Relaxed structures: HfTa2MoC4

One point defect at a time was put into HfTa2MoC4: Mo vacancy; Hf vacancy. The perfect cell has 32 atoms. Its lattice was held, and the atoms relaxed.

HfTa2MoC4 (I-4m2), relaxed in r2SCAN+SOC:
{"group": "I-4m2", "cell": {"a": 4.479, "c": 8.937}, "sites": [["C", "4e", 0, 0, 0.2525], ["C", "4f", 0, 0.5, 0.0045], ["Hf", "2a", 0, 0, 0], ["Mo", "2d", 0, 0.5, 0.75], ["Ta", "2b", 0, 0, 0.5], ["Ta", "2c", 0, 0.5, 0.25]]}

A neutral Mo vacancy in HfTa2MoC4 (I-4m2), 32-atom cell, relaxed in r2SCAN:
{"group": "I-42m", "cell": {"a": 6.337, "c": 17.88}, "sites": [["C", "4e", 0, 0, 0.1245], ["C", "4e", 0, 0, 0.3681], ["C", "8h", 0, 0.5, 0.1229], ["C", "8i", 0.2432, 0.2432, 0.9979], ["C", "8i", 0.2497, 0.2497, 0.2509], ["Hf", "8i", 0.2469, 0.2469, 0.6228], ["Mo", "2a", 0, 0, 0], ["Mo", "4d", 0, 0.5, 0.25], ["Ta", "4c", 0, 0.5, 0], ["Ta", "4e", 0, 0, 0.2456], ["Ta", "8i", 0.2465, 0.2465, 0.377]]}

A neutral Mo vacancy in HfTa2MoC4 (I-4m2), 32-atom cell, relaxed in PBEsol:
{"group": "I-42m", "cell": {"a": 6.299, "c": 17.767}, "sites": [["C", "4e", 0, 0, 0.124], ["C", "4e", 0, 0, 0.3688], ["C", "8h", 0, 0.5, 0.1238], ["C", "8i", 0.2441, 0.2441, 0.9981], ["C", "8i", 0.2497, 0.2497, 0.2509], ["Hf", "8i", 0.2472, 0.2472, 0.623], ["Mo", "2a", 0, 0, 0], ["Mo", "4d", 0, 0.5, 0.25], ["Ta", "4c", 0, 0.5, 0], ["Ta", "4e", 0, 0, 0.2457], ["Ta", "8i", 0.2467, 0.2467, 0.3768]]}

A neutral Mo vacancy in HfTa2MoC4 (I-4m2), 32-atom cell, relaxed in r2SCAN+SOC:
{"group": "I-42m", "cell": {"a": 6.334, "c": 17.874}, "sites": [["C", "4e", 0, 0, 0.1246], ["C", "4e", 0, 0, 0.3681], ["C", "8h", 0, 0.5, 0.1229], ["C", "8i", 0.2433, 0.2433, 0.9979], ["C", "8i", 0.2497, 0.2497, 0.2509], ["Hf", "8i", 0.2469, 0.2469, 0.6228], ["Mo", "2a", 0, 0, 0], ["Mo", "4d", 0, 0.5, 0.25], ["Ta", "4c", 0, 0.5, 0], ["Ta", "4e", 0, 0, 0.2456], ["Ta", "8i", 0.2465, 0.2465, 0.377]]}

A neutral Hf vacancy in HfTa2MoC4 (I-4m2), 32-atom cell, relaxed in r2SCAN:
{"group": "I-42m", "cell": {"a": 6.337, "c": 17.88}, "sites": [["C", "4e", 0, 0, 0.1217], ["C", "4e", 0, 0, 0.3748], ["C", "8h", 0, 0.5, 0.1233], ["C", "8i", 0.2488, 0.2488, 0.0008], ["C", "8i", 0.25, 0.25, 0.2487], ["Hf", "2b", 0, 0, 0.5], ["Hf", "4d", 0, 0.5, 0.25], ["Mo", "8i", 0.2265, 0.2265, 0.8795], ["Ta", "4c", 0, 0.5, 0], ["Ta", "4e", 0, 0, 0.2551], ["Ta", "8i", 0.2484, 0.2484, 0.1195]]}

A neutral Hf vacancy in HfTa2MoC4 (I-4m2), 32-atom cell, relaxed in PBEsol:
{"group": "I-42m", "cell": {"a": 6.299, "c": 17.767}, "sites": [["C", "4e", 0, 0, 0.1216], ["C", "4e", 0, 0, 0.375], ["C", "8h", 0, 0.5, 0.1235], ["C", "8i", 0.2474, 0.2474, 0.0003], ["C", "8i", 0.2499, 0.2499, 0.249], ["Hf", "2b", 0, 0, 0.5], ["Hf", "4d", 0, 0.5, 0.25], ["Mo", "8i", 0.2291, 0.2291, 0.879], ["Ta", "4c", 0, 0.5, 0], ["Ta", "4e", 0, 0, 0.2542], ["Ta", "8i", 0.2483, 0.2483, 0.1203]]}

A neutral Hf vacancy in HfTa2MoC4 (I-4m2), 32-atom cell, relaxed in r2SCAN+SOC:
{"group": "I-42m", "cell": {"a": 6.334, "c": 17.874}, "sites": [["C", "4e", 0, 0, 0.1218], ["C", "4e", 0, 0, 0.3748], ["C", "8h", 0, 0.5, 0.1233], ["C", "8i", 0.2488, 0.2488, 0.0008], ["C", "8i", 0.25, 0.25, 0.2486], ["Hf", "2b", 0, 0, 0.5], ["Hf", "4d", 0, 0.5, 0.25], ["Mo", "8i", 0.2265, 0.2265, 0.8796], ["Ta", "4c", 0, 0.5, 0], ["Ta", "4e", 0, 0, 0.2552], ["Ta", "8i", 0.2484, 0.2484, 0.1195]]}
